Relaxed structures: Cd4SiSe6

In Cd4SiSe6, one Se atom in 24 (site 2 of 6) was replaced by P or Te. All runs used one cell of 44 atoms, in which the atoms and the lattice relaxed.

Cd4SiSe6 (Cc), relaxed in HSE06:
{"group": "Cc", "cell": {"a": 13.019, "b": 7.462, "c": 13.016, "beta": 110.24}, "sites": [["Cd", "4a", 0.1547, 0.3952, 0.4907], ["Cd", "4a", 0.1772, 0.1073, 0.8018], ["Cd", "4a", 0.3638, 0.2011, 0.1517], ["Cd", "4a", 0.498, 0.4292, 0.4964], ["Se", "4a", 0.0484, 0.2324, 0.6097], ["Se", "4a", 0.1125, 0.2421, 0.2922], ["Se", "4a", 0.174, 0.2505, 0.9883], ["Se", "4a", 0.3559, 0.2319, 0.5559], ["Se", "4a", 0.3578, 0.483, 0.2906], ["Se", "4a", 0.3822, 0.0248, 0.8179], ["Si", "4a", 0.4281, 0.271, 0.7397]]}

P substituting for Se (site 2 of 6) in Cd4SiSe6 (Cc), 1 in 24, relaxed in r2SCAN:
44
Lattice="-0.0034 -7.3597 0.0306 -6.5102 3.6767 -0.0177 -4.1073 0.0983 -24.3809" pbc="T T T"
P -6.212 -5.182 -23.57
Se -3.967 -1.529 -23.122
Cd -6.45 -2.532 -22.776
Si -6.107 -5.667 -21.425
Se -7.182 -0.217 -20.924
Se -3.931 -5.531 -20.768
Cd -9.668 2.894 -20.743
Se -7.077 -3.844 -20.432
Cd -4.275 -4.437 -18.352
Se -4.008 -1.812 -18.419
Cd -6.361 -0.52 -18.383
Se -8.459 -1.999 -17.591
Se -6.201 1.729 -16.961
Cd -8.782 2.254 -16.459
Si -8.331 -1.674 -15.346
Se -2.983 -3.519 -14.732
Se -6.155 -1.782 -14.744
Cd -5.36 0.825 -14.621
Se -2.771 0.197 -14.361
Cd -6.507 -2.854 -12.295
Se -6.25 1.872 -12.342
Cd -2.086 -3.098 -12.218
Se -4.2 -1.616 -11.489
Se -1.928 -5.358 -10.829
Cd -4.514 1.497 -10.355
Si -4.074 -1.93 -9.241
Se -5.234 -3.759 -8.632
Se -1.895 -1.821 -8.648
Cd -7.607 -0.75 -8.511
Se -5.023 -0.106 -8.261
Se -1.99 -5.457 -6.213
Cd -2.24 -0.73 -6.203
Cd -4.339 -4.169 -6.114
Se -6.45 1.721 -5.388
Se -4.179 -1.889 -4.763
Cd -6.765 -1.378 -4.245
Si -6.309 2.047 -3.136
Se -4.122 1.929 -2.585
Se -0.94 0.219 -2.534
Cd -3.352 -2.822 -2.431
Se -0.761 -3.446 -2.141
Se -4.159 -1.732 -0.148
Cd -0.041 -6.583 0.017
Cd -4.277 0.968 -0.043

P substituting for Se (site 2 of 6) in Cd4SiSe6 (Cc), 1 in 24, relaxed in PBEsol:
44
Lattice="-0.0005 -7.2752 0.0283 -6.43 3.6371 -0.0218 -4.0756 0.0926 -24.0606" pbc="T T T"
P -6.164 -5.074 -23.298
Se -3.93 -1.507 -22.814
Cd -6.395 -2.505 -22.448
Si -6.037 -5.601 -21.162
Se -7.123 -0.245 -20.671
Se -3.844 -5.435 -20.547
Cd -9.547 2.887 -20.466
Se -6.979 -3.799 -20.097
Se -3.981 -1.784 -18.172
Cd -4.24 -4.388 -18.144
Cd -6.322 -0.524 -18.146
Se -8.392 -2.026 -17.391
Se -6.139 1.704 -16.743
Cd -8.689 2.251 -16.234
Si -8.238 -1.656 -15.15
Se -6.046 -1.782 -14.594
Se -2.998 -3.469 -14.549
Cd -5.292 0.806 -14.426
Se -2.731 0.18 -14.107
Cd -6.435 -2.819 -12.161
Se -6.192 1.845 -12.176
Cd -2.098 -3.059 -12.063
Se -4.176 -1.547 -11.362
Se -1.911 -5.296 -10.688
Cd -4.469 1.457 -10.208
Si -4.026 -1.908 -9.117
Se -1.831 -1.782 -8.572
Se -5.214 -3.73 -8.527
Cd -7.505 -0.731 -8.399
Se -4.947 -0.092 -8.089
Se -1.975 -5.394 -6.126
Cd -2.212 -0.731 -6.139
Cd -4.312 -4.133 -6.037
Se -6.391 1.64 -5.34
Se -4.125 -1.877 -4.697
Cd -6.68 -1.333 -4.185
Si -6.228 2.018 -3.093
Se -4.025 1.884 -2.592
Se -0.962 0.227 -2.512
Cd -3.295 -2.802 -2.384
Se -0.731 -3.426 -2.04
Se -4.119 -1.706 -0.138
Cd -4.226 0.962 -0.068
Cd -0.062 -6.514 0.009

P substituting for Se (site 2 of 6) in Cd4SiSe6 (Cc), 1 in 24, relaxed in HSE06:
44
Lattice="-0.0059 -7.3791 0.0374 -6.5361 3.6843 -0.0194 -4.118 0.1194 -24.4741" pbc="T T T"
P -6.239 -5.221 -23.634
Se -3.995 -1.496 -23.214
Cd -6.473 -2.501 -22.856
Si -6.128 -5.705 -21.489
Se -7.19 -0.23 -20.985
Se -3.966 -5.543 -20.813
Cd -9.729 2.914 -20.823
Se -7.123 -3.864 -20.565
Se -4.006 -1.82 -18.49
Cd -4.269 -4.451 -18.392
Cd -6.356 -0.523 -18.439
Se -8.466 -1.977 -17.646
Se -6.213 1.731 -17.029
Cd -8.799 2.265 -16.531
Si -8.359 -1.66 -15.4
Se -2.962 -3.502 -14.786
Se -6.194 -1.779 -14.768
Cd -5.39 0.826 -14.677
Se -2.793 0.22 -14.455
Se -6.266 1.884 -12.393
Cd -2.077 -3.099 -12.264
Cd -6.529 -2.857 -12.318
Se -4.203 -1.645 -11.523
Se -1.935 -5.355 -10.869
Cd -4.522 1.502 -10.408
Si -4.094 -1.943 -9.274
Se -5.232 -3.781 -8.662
Se -1.925 -1.82 -8.652
Cd -7.654 -0.738 -8.544
Se -5.062 -0.114 -8.331
Se -1.998 -5.457 -6.234
Cd -2.251 -0.714 -6.211
Cd -4.349 -4.165 -6.139
Se -6.469 1.776 -5.399
Se -4.2 -1.888 -4.785
Cd -6.789 -1.362 -4.274
Si -6.342 2.087 -3.148
Se -4.165 1.949 -2.569
Cd -3.383 -2.828 -2.453
Se -0.922 0.264 -2.536
Se -0.785 -3.421 -2.186
Se -4.162 -1.736 -0.15
Cd -0.017 -6.583 0.015
Cd -4.32 0.975 -0.036

Te substituting for Se (site 2 of 6) in Cd4SiSe6 (Cc), 1 in 24, relaxed in r2SCAN:
44
Lattice="0.0052 -7.443 0.0013 -6.505 3.726 0.0057 -4.0687 0.0072 -24.4906" pbc="T T T"
Te -6.218 -5.313 -23.881
Se -3.943 -1.735 -23.126
Cd -6.542 -2.2 -22.589
Si -6.078 -5.706 -21.428
Se -7.248 -0.106 -20.86
Se -3.9 -5.638 -20.839
Cd -9.603 2.916 -20.771
Se -7.02 -3.855 -20.482
Se -3.977 -1.862 -18.48
Cd -4.231 -4.501 -18.41
Cd -6.313 -0.541 -18.361
Se -8.427 -2.028 -17.633
Se -6.164 1.731 -16.98
Cd -8.754 2.247 -16.474
Si -8.301 -1.712 -15.39
Se -2.956 -3.603 -14.791
Se -6.125 -1.805 -14.783
Cd -5.331 0.806 -14.64
Se -2.74 0.172 -14.414
Cd -6.479 -2.934 -12.354
Se -6.223 1.868 -12.367
Cd -2.054 -3.184 -12.282
Se -4.165 -1.688 -11.567
Se -1.888 -5.451 -10.901
Cd -4.483 1.505 -10.378
Si -4.033 -1.995 -9.324
Se -5.19 -3.824 -8.699
Se -1.857 -1.902 -8.716
Cd -7.561 -0.784 -8.56
Se -4.967 -0.166 -8.33
Se -1.948 -5.575 -6.292
Cd -2.222 -0.771 -6.289
Cd -4.278 -4.239 -6.19
Se -6.407 1.71 -5.511
Se -4.117 -1.978 -4.798
Cd -6.713 -1.515 -4.294
Si -6.269 2.012 -3.27
Se -0.912 0.103 -2.614
Se -4.103 1.907 -2.642
Cd -3.299 -2.924 -2.454
Se -0.693 -3.543 -2.274
Se -4.171 -1.868 -0.159
Cd -4.569 0.748 -0.215
Cd -6.472 -3.242 -0.087

Te substituting for Se (site 2 of 6) in Cd4SiSe6 (Cc), 1 in 24, relaxed in PBEsol:
44
Lattice="0.0051 -7.3613 0.002 -6.4217 3.6851 0.0019 -4.0296 0.0092 -24.1684" pbc="T T T"
Te -6.177 -5.199 -23.593
Se -3.898 -1.706 -22.822
Cd -6.464 -2.182 -22.27
Si -6.004 -5.638 -21.151
Se -3.811 -5.557 -20.607
Se -7.209 -0.107 -20.595
Cd -9.468 2.896 -20.496
Se -6.914 -3.794 -20.152
Cd -4.185 -4.455 -18.193
Se -3.943 -1.835 -18.234
Cd -6.269 -0.543 -18.127
Se -8.347 -2.06 -17.429
Se -6.092 1.707 -16.761
Cd -8.65 2.245 -16.25
Si -8.197 -1.694 -15.19
Se -2.965 -3.552 -14.61
Se -6.006 -1.804 -14.626
Cd -5.258 0.788 -14.442
Se -2.692 0.158 -14.161
Cd -6.403 -2.902 -12.214
Se -6.161 1.841 -12.199
Cd -2.066 -3.141 -12.125
Se -4.14 -1.615 -11.44
Se -1.871 -5.386 -10.758
Cd -4.433 1.465 -10.228
Si -3.982 -1.971 -9.201
Se -5.168 -3.793 -8.595
Se -1.791 -1.862 -8.638
Cd -7.458 -0.766 -8.443
Se -4.889 -0.152 -8.156
Se -1.936 -5.506 -6.198
Cd -2.198 -0.762 -6.226
Cd -4.258 -4.2 -6.112
Se -6.351 1.637 -5.466
Se -4.064 -1.962 -4.733
Cd -6.629 -1.482 -4.221
Si -6.182 1.988 -3.231
Se -0.938 0.11 -2.581
Se -3.999 1.867 -2.65
Cd -3.242 -2.903 -2.412
Se -0.658 -3.515 -2.176
Cd -4.514 0.739 -0.243
Cd -6.414 -3.191 -0.086
Se -4.12 -1.852 -0.148

Te substituting for Se (site 2 of 6) in Cd4SiSe6 (Cc), 1 in 24, relaxed in HSE06:
44
Lattice="0.0045 -7.464 -0.0008 -6.53 3.736 0.0097 -4.0737 -0.0002 -24.566" pbc="T T T"
Te -6.213 -5.351 -23.947
Se -3.943 -1.732 -23.202
Cd -6.542 -2.231 -22.681
Si -6.094 -5.741 -21.498
Se -3.926 -5.659 -20.879
Se -7.235 -0.136 -20.932
Cd -9.648 2.929 -20.833
Se -7.057 -3.887 -20.584
Cd -4.241 -4.514 -18.453
Se -3.983 -1.871 -18.539
Cd -6.317 -0.541 -18.424
Se -8.441 -2 -17.681
Se -6.182 1.725 -17.035
Cd -8.776 2.248 -16.533
Si -8.33 -1.704 -15.438
Se -2.94 -3.598 -14.834
Se -6.165 -1.809 -14.799
Cd -5.361 0.799 -14.689
Se -2.762 0.186 -14.5
Cd -6.499 -2.949 -12.374
Se -6.238 1.871 -12.407
Cd -2.041 -3.2 -12.321
Se -4.165 -1.734 -11.594
Se -1.893 -5.464 -10.937
Cd -4.491 1.504 -10.419
Si -4.05 -2.023 -9.35
Se -5.187 -3.86 -8.721
Se -1.885 -1.919 -8.712
Cd -7.603 -0.789 -8.585
Se -5.002 -0.187 -8.393
Se -1.952 -5.598 -6.313
Cd -2.228 -0.778 -6.287
Cd -4.28 -4.256 -6.209
Se -6.42 1.745 -5.51
Se -4.136 -1.998 -4.814
Cd -6.736 -1.523 -4.312
Si -6.3 2.027 -3.268
Se -0.898 0.118 -2.614
Se -4.145 1.915 -2.609
Cd -3.325 -2.94 -2.466
Se -0.717 -3.545 -2.315
Se -4.179 -1.869 -0.164
Cd -4.571 0.753 -0.181
Cd -6.479 -3.245 -0.088
